Relaxed structures: Hf3ZrS6Se2

One point defect at a time was put into Hf3ZrS6Se2: Se vacancy (next to 1 Hf and 2 Zr); Zr-on-Hf antisite (site 1 of 3). The perfect cell has 24 atoms. Its lattice was held, and the atoms relaxed.

Hf3ZrS6Se2 (Pm), relaxed in r2SCAN+D3(BJ)-ATM:
{"group": "Pm", "cell": {"a": 6.359, "b": 3.674, "c": 12.018, "beta": 90.53}, "sites": [["Hf", "1a", 0.9982, 0, 0.0062], ["Hf", "1b", 0.4939, 0.5, 0.006], ["Hf", "1b", 0.5066, 0.5, 0.4943], ["S", "1a", 0.3282, 0, 0.888], ["S", "1a", 0.337, 0, 0.3766], ["S", "1a", 0.6661, 0, 0.1228], ["S", "1a", 0.6694, 0, 0.613], ["S", "1b", 0.1632, 0.5, 0.1235], ["S", "1b", 0.8333, 0.5, 0.3752], ["Se", "1b", 0.1755, 0.5, 0.629], ["Se", "1b", 0.8263, 0.5, 0.8722], ["Zr", "1a", 0.0023, 0, 0.4933]]}

A neutral Se vacancy (next to 1 Hf and 2 Zr) in Hf3ZrS6Se2 (Pm), 24-atom cell, spin-polarized, relaxed in r2SCAN+D3(BJ):
23
Lattice="6.3503 3.67 0.0291 -6.3503 3.67 -0.0291 0.0544 -3.67 11.9352" pbc="T T T"
S -4.238 3.678 1.343
S 2.112 3.662 1.372
Se -1.072 5.505 1.531
Se -1.055 1.835 1.553
Se -5.259 1.835 4.362
S -2.122 -0.041 4.577
S -2.122 3.711 4.577
Zr -0.003 -0.02 6.04
Hf -3.119 1.835 5.983
Zr -0.003 3.69 6.04
Hf 3.297 1.835 6.141
S 2.136 0 7.419
S -1.067 1.835 7.444
S 2.136 3.67 7.419
S 5.31 1.835 7.536
S 1.109 -1.835 10.455
S -2.051 -0.008 10.463
S 4.299 0.008 10.492
S 1.119 1.835 10.467
Hf 0.068 0.002 11.864
Hf -3.135 1.835 11.85
Hf 3.217 1.835 11.909
Hf 0.068 3.668 11.864

A neutral Se vacancy (next to 1 Hf and 2 Zr) in Hf3ZrS6Se2 (Pm), 24-atom cell, spin-polarized, relaxed in rVV10:
23
Lattice="6.4167 3.7083 0.0321 -6.4167 3.7083 -0.0321 0.0608 -3.7083 11.9017" pbc="T T T"
S -4.287 3.718 1.36
S 2.129 3.699 1.392
Se -1.066 1.854 1.585
Se -1.088 5.562 1.56
Se -5.312 1.854 4.313
S -2.131 -0.041 4.539
S -2.131 3.749 4.539
Zr 0 -0.033 6.029
Hf -3.137 1.854 5.961
Zr 0 3.741 6.029
Hf 3.339 1.854 6.124
S 2.16 0.002 7.412
S -1.066 1.854 7.437
S 2.16 3.706 7.412
S 5.367 1.854 7.549
S 1.123 -1.854 10.397
S -2.071 -0.009 10.41
S 4.345 0.009 10.442
S 1.136 1.854 10.413
Hf 0.072 0.002 11.823
Hf -3.165 1.854 11.815
Hf 0.072 3.707 11.823
Hf 3.253 1.854 11.883

A neutral Se vacancy (next to 1 Hf and 2 Zr) in Hf3ZrS6Se2 (Pm), 24-atom cell, spin-polarized, relaxed in r2SCAN+D3(BJ)-ATM:
23
Lattice="6.3584 3.6741 0.0294 -6.3584 3.6741 -0.0294 0.0547 -3.6741 12.0174" pbc="T T T"
S -4.243 3.681 1.34
S 2.116 3.667 1.369
Se -1.058 1.837 1.55
Se -1.073 5.511 1.531
Se -5.268 1.837 4.405
S -2.124 -0.041 4.621
S -2.124 3.716 4.621
Hf -3.123 1.837 6.024
Zr -0.004 -0.021 6.085
Zr -0.004 3.695 6.085
Hf 3.303 1.837 6.187
S 2.139 0 7.461
S -1.07 1.837 7.487
S 2.139 3.674 7.461
S 5.316 1.837 7.582
S 1.111 -1.837 10.538
S -2.052 -0.007 10.544
S 1.12 1.837 10.549
S 4.306 0.007 10.574
Hf 0.069 0.002 11.946
Hf -3.138 1.837 11.932
Hf 0.069 3.673 11.946
Hf 3.222 1.837 11.987

A neutral Zr-on-Hf antisite (site 1 of 3) in Hf3ZrS6Se2 (Pm), 24-atom cell, relaxed in r2SCAN+D3(BJ):
24
Lattice="6.3503 3.67 0.0291 -6.3503 3.67 -0.0291 0.0544 -3.67 11.9352" pbc="T T T"
S -4.258 3.67 1.336
S 2.107 3.67 1.366
Se -1.1 1.826 1.54
Se -1.1 5.514 1.54
Se -5.218 1.835 4.392
Se 1.132 1.835 4.421
S -2.08 0 4.597
S -2.08 3.67 4.596
Zr 0.041 0 6.046
Hf -3.107 1.835 6.019
Hf 3.244 1.835 6.048
Zr 0.041 3.67 6.045
S 2.172 0 7.459
S -1.026 1.835 7.461
S 5.324 1.835 7.49
S 2.172 3.67 7.458
S 1.097 -1.854 10.45
S -2.092 0 10.443
S 1.097 1.854 10.45
S 4.28 0 10.483
Hf 3.19 -1.834 11.882
Zr 0.039 0 11.855
Hf 3.19 1.834 11.882
Hf 0.046 3.67 11.864

A neutral Zr-on-Hf antisite (site 1 of 3) in Hf3ZrS6Se2 (Pm), 24-atom cell, relaxed in rVV10:
24
Lattice="6.4167 3.7083 0.0321 -6.4167 3.7083 -0.0321 0.0608 -3.7083 11.9017" pbc="T T T"
S -4.303 3.708 1.349
S 2.127 3.708 1.382
Se -1.111 1.847 1.569
Se -1.111 5.569 1.569
Se -5.271 1.854 4.344
Se 1.145 1.854 4.376
S -2.097 0 4.564
S -2.097 3.708 4.564
Zr 0.045 0 6.036
Hf -3.136 1.854 6.003
Hf 3.281 1.854 6.035
Zr 0.045 3.708 6.036
S 2.194 0 7.463
S -1.032 1.854 7.463
S 5.384 1.854 7.495
S 2.194 3.708 7.462
S 1.113 -1.871 10.397
S -2.103 0 10.389
S 4.331 0 10.43
S 1.113 1.871 10.397
Hf 3.23 -1.853 11.847
Zr 0.045 0 11.815
Hf 3.23 1.853 11.847
Hf 0.053 3.708 11.823

A neutral Zr-on-Hf antisite (site 1 of 3) in Hf3ZrS6Se2 (Pm), 24-atom cell, relaxed in r2SCAN+D3(BJ)-ATM:
24
Lattice="6.3584 3.6741 0.0294 -6.3584 3.6741 -0.0294 0.0547 -3.6741 12.0174" pbc="T T T"
S -4.265 3.674 1.332
S 2.109 3.674 1.362
Se -1.102 1.829 1.538
Se -1.102 5.52 1.538
Se -5.223 1.837 4.434
Se 1.135 1.837 4.464
S -2.081 0 4.641
S -2.081 3.674 4.641
Zr 0.042 0 6.089
Hf -3.11 1.837 6.062
Hf 3.248 1.837 6.092
Zr 0.041 3.674 6.089
S 2.176 0 7.502
S -1.027 1.837 7.503
S 5.332 1.837 7.533
S 2.176 3.674 7.501
S 1.097 -1.856 10.531
S -2.095 0 10.523
S 1.097 1.856 10.531
S 4.285 0 10.564
Zr 0.039 0 11.935
Hf 0.045 3.674 11.945
Hf 3.194 -1.837 11.962
Hf 3.194 1.837 11.962
